Relaxed structures: MgAl2Se4

In MgAl2Se4, one Se atom in 16 was replaced by P, S or As. All runs used one cell of 28 atoms, in which the atoms and the lattice relaxed.

MgAl2Se4 (P-42m), relaxed in HSE12:
{"group": "P-42m", "cell": {"a": 5.452, "c": 5.948}, "sites": [["Al", "2f", 0, 0.5, 0.5], ["Mg", "1a", 0, 0, 0], ["Se", "4n", 0.2663, 0.2663, 0.7413]]}

P substituting for Se in MgAl2Se4 (P-42m), 1 in 16, spin-polarized, relaxed in HSE06:
28
Lattice="5.4306 5.4306 6.0155 -5.4886 5.4625 -5.9914 -5.4044 -5.4044 5.9672" pbc="T T T"
Al -5.447 2.761 -3.009
Al -2.735 5.472 -2.96
Se -6.92 1.491 -1.585
Se -1.463 1.459 -1.59
Se -4.015 3.997 -1.524
Se -1.471 6.903 -1.493
Mg -5.455 0.063 -0.021
Se -1.374 -1.374 1.544
Se -3.996 1.489 1.545
Se -1.443 4.012 1.565
P 1.317 1.317 1.702
Al -2.701 0.042 2.982
Al -5.463 2.741 2.988
Al 0.01 2.754 3.031
Al 2.683 5.43 3.012
Al -2.738 5.475 2.961
Se -3.971 -1.432 4.406
Se -4.004 4.025 4.401
Se -1.466 1.473 4.468
Se 1.441 4.017 4.498
Mg -5.399 0.034 5.971
Mg -0.033 -0.033 5.985
Se -1.512 -1.512 7.542
Se 1.444 1.444 7.514
Se -3.973 1.493 7.536
Se -1.45 4.045 7.557
Al 0.012 2.751 8.953
Mg 0.088 0.088 11.891

P substituting for Se in MgAl2Se4 (P-42m), 1 in 16, spin-polarized, relaxed in PBEsol:
28
Lattice="5.3744 5.3744 5.9547 -5.4586 5.4339 -5.9318 -5.3497 -5.3497 5.9089" pbc="T T T"
Al -5.403 2.755 -2.99
Al -2.737 5.458 -2.926
Se -6.902 1.527 -1.558
Se -1.478 1.473 -1.545
Se -3.967 3.946 -1.474
Se -1.504 6.874 -1.412
Mg -5.435 0.087 -0.025
Se -3.957 1.52 1.5
Se -1.457 3.942 1.525
P 1.396 1.396 1.644
Al -2.679 0.056 2.941
Al -2.731 5.43 2.915
Al -5.44 2.715 2.977
Al 0.024 2.722 3.006
Al 2.631 5.368 3
Se -3.907 -1.443 4.374
Se -3.961 3.981 4.387
Se -1.488 1.492 4.458
Se 1.44 3.955 4.519
Mg -5.239 -5.239 5.819
Mg -0.065 -0.065 5.915
Mg -5.347 0.024 5.907
Se 1.437 1.437 7.393
Se -3.914 1.502 7.432
Se 4.016 4.016 7.44
Se -1.564 -1.564 7.453
Se -1.492 4.002 7.457
Al -0.004 2.728 8.847

P substituting for Se in MgAl2Se4 (P-42m), 1 in 16, spin-polarized, relaxed in r2SCAN:
28
Lattice="5.4323 5.4323 5.9931 -5.4917 5.4654 -5.9688 -5.406 -5.406 5.9446" pbc="T T T"
Al -5.45 2.762 -2.999
Al -2.739 5.479 -2.951
Se -6.924 1.492 -1.575
Se -1.464 1.459 -1.578
Se -4.018 4 -1.515
Se -1.473 6.906 -1.48
Mg -5.459 0.063 -0.021
Se -1.375 -1.375 1.531
Se -3.999 1.49 1.534
Se -1.445 4.012 1.555
P 1.329 1.329 1.687
Al -2.704 0.042 2.97
Al -5.465 2.741 2.98
Al 0.014 2.753 3.018
Al 2.682 5.432 3.004
Al -2.739 5.476 2.95
Se -3.973 -1.433 4.394
Se -4.006 4.027 4.391
Se -1.466 1.473 4.454
Se 1.44 4.019 4.489
Mg -5.402 0.032 5.948
Mg -0.033 -0.033 5.962
Se -1.513 -1.513 7.51
Se 1.444 1.444 7.481
Se -3.975 1.493 7.502
Se -1.453 4.047 7.524
Al 0.01 2.752 8.919
Mg 0.091 0.091 11.85

P substituting for Se in MgAl2Se4 (P-42m), 1 in 16, spin-polarized, relaxed in HSE12:
28
Lattice="5.4242 5.4242 6.0067 -5.4806 5.4541 -5.9822 -5.3977 -5.3977 5.9577" pbc="T T T"
Al -5.44 2.756 -3.005
Al -2.729 5.463 -2.955
Se -6.909 1.487 -1.584
Se -1.46 1.455 -1.589
Se -4.011 3.992 -1.524
Se -1.467 6.893 -1.493
Mg -5.446 0.062 -0.021
Se -1.374 -1.374 1.542
Se -3.991 1.485 1.543
Se -1.44 4.009 1.564
P 1.314 1.314 1.701
Al -2.698 0.04 2.977
Al -5.454 2.738 2.983
Al 0.009 2.752 3.027
Al 2.681 5.424 3.008
Al -2.733 5.468 2.958
Se -3.968 -1.429 4.398
Se -3.999 4.021 4.394
Se -1.462 1.47 4.459
Se 1.439 4.014 4.489
Mg -5.392 0.034 5.961
Mg -0.031 -0.031 5.976
Se -1.507 -1.507 7.531
Se 1.442 1.442 7.504
Se -3.969 1.49 7.526
Se -1.445 4.041 7.547
Al 0.014 2.747 8.94
Mg 0.085 0.085 11.875

S substituting for Se in MgAl2Se4 (P-42m), 1 in 16, relaxed in HSE06:
28
Lattice="5.4385 5.4385 5.9223 -5.4234 5.4449 -5.9424 -5.46 -5.46 5.9625" pbc="T T T"
Al -2.746 5.48 -2.987
Se -6.886 1.45 -1.536
Se -1.428 1.454 -1.531
Se -3.975 3.995 -1.538
Se -1.446 6.904 -1.545
Se -3.995 1.449 1.536
Se -1.424 3.96 1.521
S 1.388 1.388 1.642
Al 0.009 8.163 2.949
Al -2.721 -0.007 2.969
Al -5.45 2.713 2.981
Al 0.035 2.677 2.956
Al -2.709 5.421 2.953
Al 2.728 5.434 2.961
Se -3.995 -1.463 4.406
Se -1.45 1.448 4.404
Se -3.99 3.996 4.411
Se 1.459 3.977 4.397
Mg -5.455 -0.023 5.945
Mg -0.031 -0.031 5.946
Mg -0.008 5.428 5.925
Mg -5.401 -5.401 6.008
Se 4 4 7.439
Se -1.495 -1.495 7.471
Se -3.996 1.428 7.479
Se 1.434 1.434 7.459
Se -1.485 4 7.463
Al -0.024 2.714 8.896

S substituting for Se in MgAl2Se4 (P-42m), 1 in 16, relaxed in PBEsol:
28
Lattice="5.4109 5.4109 5.8497 -5.3978 5.4186 -5.8689 -5.4316 -5.4316 5.8881" pbc="T T T"
Al -2.731 5.452 -2.945
Se -6.878 1.47 -1.488
Se -1.445 1.472 -1.482
Se -3.931 3.95 -1.486
Se -1.464 6.895 -1.49
Se -3.95 1.469 1.485
Se -1.441 3.914 1.47
S 1.405 1.405 1.598
Al -2.706 -0.005 2.93
Al -5.424 2.7 2.944
Al 0.033 2.667 2.923
Al -2.696 5.396 2.914
Al 2.713 5.405 2.925
Al 0.008 8.123 2.911
Se -3.949 -1.481 4.38
Se -1.469 1.467 4.383
Se 1.476 3.933 4.379
Se -3.946 3.953 4.387
Mg -5.371 -5.371 5.932
Mg -5.425 -0.023 5.871
Mg -0.035 -0.035 5.875
Mg -0.01 5.404 5.852
Se -1.518 -1.518 7.347
Se 1.451 1.451 7.331
Se -1.504 3.957 7.339
Se 3.956 3.956 7.313
Se -3.949 1.448 7.354
Al -0.023 2.702 8.783

S substituting for Se in MgAl2Se4 (P-42m), 1 in 16, relaxed in r2SCAN:
28
Lattice="5.4422 5.4422 5.9006 -5.4284 5.4482 -5.9189 -5.462 -5.462 5.9372" pbc="T T T"
Al -2.748 5.483 -2.975
Se -6.892 1.451 -1.526
Se -1.43 1.455 -1.52
Se -3.979 3.998 -1.527
Se -1.449 6.907 -1.532
Se -3.998 1.45 1.525
Se -1.425 3.962 1.51
S 1.393 1.393 1.63
Al 0.035 2.68 2.944
Al -2.711 5.425 2.942
Al 0.008 8.169 2.938
Al -2.722 -0.006 2.957
Al -5.453 2.715 2.969
Al 2.729 5.437 2.951
Se -3.997 -1.464 4.393
Se -1.45 1.449 4.392
Se -3.993 3.999 4.399
Se 1.459 3.98 4.386
Mg -5.458 -0.022 5.921
Mg -0.03 -0.03 5.923
Mg -0.008 5.433 5.903
Mg -5.402 -5.402 5.982
Se -1.495 -1.495 7.436
Se -3.998 1.431 7.444
Se 1.436 1.436 7.424
Se -1.486 4.003 7.429
Se 4.003 4.003 7.405
Al -0.023 2.717 8.861

S substituting for Se in MgAl2Se4 (P-42m), 1 in 16, relaxed in HSE12:
28
Lattice="5.43 5.43 5.914 -5.4149 5.4368 -5.9344 -5.4519 -5.4519 5.9548" pbc="T T T"
Al -2.742 5.471 -2.982
Se -6.875 1.447 -1.537
Se -1.424 1.452 -1.531
Se -3.971 3.99 -1.537
Se -1.443 6.892 -1.544
Se -3.991 1.446 1.536
Se -1.42 3.954 1.52
S 1.386 1.386 1.641
Al -2.705 5.413 2.949
Al 0.009 8.15 2.944
Al -2.716 -0.006 2.964
Al -5.441 2.708 2.978
Al 0.035 2.673 2.952
Al 2.723 5.425 2.958
Se -3.99 -1.46 4.398
Se -1.446 1.444 4.397
Se -3.985 3.991 4.404
Se 1.455 3.972 4.39
Mg -5.447 -0.024 5.937
Mg -0.032 -0.032 5.939
Mg -0.009 5.42 5.917
Mg -5.392 -5.392 6.001
Se 1.43 1.43 7.45
Se 3.995 3.995 7.429
Se -1.493 -1.493 7.463
Se -3.991 1.424 7.47
Se -1.483 3.995 7.455
Al -0.024 2.71 8.883

As substituting for Se in MgAl2Se4 (P-42m), 1 in 16, spin-polarized, relaxed in HSE06:
28
Lattice="5.4422 5.4422 6.0463 -5.5176 5.4724 -6.0044 -5.397 -5.397 5.9625" pbc="T T T"
Al -5.466 2.768 -3.014
Se -6.941 1.499 -1.591
Se -1.485 1.459 -1.6
Se -4.036 4.003 -1.523
Se -1.479 6.908 -1.483
Mg -5.464 0.077 -0.024
Se -4.001 1.497 1.547
Se -1.376 -1.376 1.56
As 1.359 1.359 1.634
Se -1.464 4.044 1.583
Al -8.122 0.065 3.01
Al -2.704 0.052 2.99
Al -5.47 2.753 2.986
Al 2.678 5.445 3.028
Al -2.753 5.504 2.979
Al -0.01 2.792 3.052
Se -3.973 -1.423 4.413
Se -4.014 4.033 4.404
Se -1.469 1.481 4.481
Se 1.436 4.038 4.521
Mg -0.013 -0.013 5.995
Mg -5.395 0.053 5.98
Se 1.459 1.459 7.542
Se -1.49 -1.49 7.562
Se -3.975 1.517 7.551
Se -1.429 4.054 7.588
Al 0.032 2.765 8.983
Mg 0.064 0.064 11.873

As substituting for Se in MgAl2Se4 (P-42m), 1 in 16, spin-polarized, relaxed in PBEsol:
28
Lattice="5.3882 5.3882 5.981 -5.4848 5.4438 -5.943 -5.3472 -5.3472 5.905" pbc="T T T"
Al -5.423 2.76 -2.994
Se -6.921 1.532 -1.56
Se -1.5 1.475 -1.551
Se -3.987 3.954 -1.476
Se -1.51 6.88 -1.407
Mg -5.445 0.095 -0.026
Se -3.962 1.525 1.502
Se -1.478 3.974 1.541
Al -2.684 0.062 2.949
Al -2.745 5.457 2.935
Al -8.075 0.102 2.983
Al -5.445 2.726 2.975
Al 0.005 2.757 3.021
Al 2.629 5.387 3.013
Se -3.912 -1.436 4.383
Se -3.969 3.985 4.392
Se -1.489 1.498 4.467
Se 1.436 3.975 4.536
Mg -5.349 0.04 5.917
Mg -0.041 -0.041 5.922
Se -3.919 1.523 7.445
Se 1.451 1.451 7.423
As -3.904 -3.904 7.47
Se -1.536 -1.536 7.472
Se -1.47 4.007 7.484
Se 4.02 4.02 7.483
Al 0.013 2.74 8.878
Mg 0.101 0.101 11.756

As substituting for Se in MgAl2Se4 (P-42m), 1 in 16, spin-polarized, relaxed in r2SCAN:
28
Lattice="5.443 5.443 6.0212 -5.5187 5.4754 -5.9812 -5.3998 -5.3998 5.9413" pbc="T T T"
Al -5.468 2.769 -3.003
Se -6.943 1.5 -1.58
Se -1.485 1.459 -1.587
Se -4.038 4.006 -1.513
Se -1.48 6.911 -1.471
Mg -5.468 0.076 -0.023
Se -1.377 -1.377 1.547
Se -4.004 1.498 1.536
As 1.368 1.368 1.619
Se -1.465 4.042 1.571
Al -8.13 0.069 2.998
Al -2.707 0.051 2.978
Al -5.473 2.753 2.978
Al -0.007 2.789 3.038
Al 2.677 5.446 3.018
Al -2.754 5.503 2.967
Se -3.975 -1.425 4.401
Se -4.016 4.034 4.394
Se -1.469 1.481 4.468
Se 1.436 4.038 4.51
Mg -0.015 -0.015 5.971
Mg -5.399 0.05 5.958
Se -1.492 -1.492 7.529
Se -3.978 1.515 7.517
Se 1.457 1.457 7.508
Se -1.433 4.054 7.553
Al 0.028 2.765 8.948
Mg 0.066 0.066 11.832

As substituting for Se in MgAl2Se4 (P-42m), 1 in 16, spin-polarized, relaxed in HSE12:
28
Lattice="5.4357 5.4357 6.0374 -5.5094 5.4639 -5.9953 -5.3902 -5.3902 5.9532" pbc="T T T"
Al -5.459 2.764 -3.01
Se -6.93 1.495 -1.59
Se -4.032 3.998 -1.523
Se -1.475 6.898 -1.483
Mg -5.455 0.076 -0.024
Se -3.996 1.493 1.546
Se -1.375 -1.375 1.559
As 1.354 1.354 1.634
Se -1.46 4.04 1.582
Al -8.11 0.063 3.006
Al -2.7 0.051 2.985
Al -5.462 2.75 2.981
Al -0.011 2.79 3.048
Al 2.676 5.438 3.023
Al -2.748 5.497 2.975
Se -3.969 -1.42 4.406
Se -4.009 4.028 4.396
Se 3.954 6.891 4.438
Se -1.466 1.478 4.473
Se 1.434 4.034 4.512
Mg -0.012 -0.012 5.986
Mg -5.388 0.054 5.971
Se -3.971 1.514 7.541
Se 1.456 1.456 7.533
Se -1.485 -1.485 7.551
Se -1.424 4.049 7.577
Al 0.033 2.761 8.971
Mg 0.062 0.062 11.856
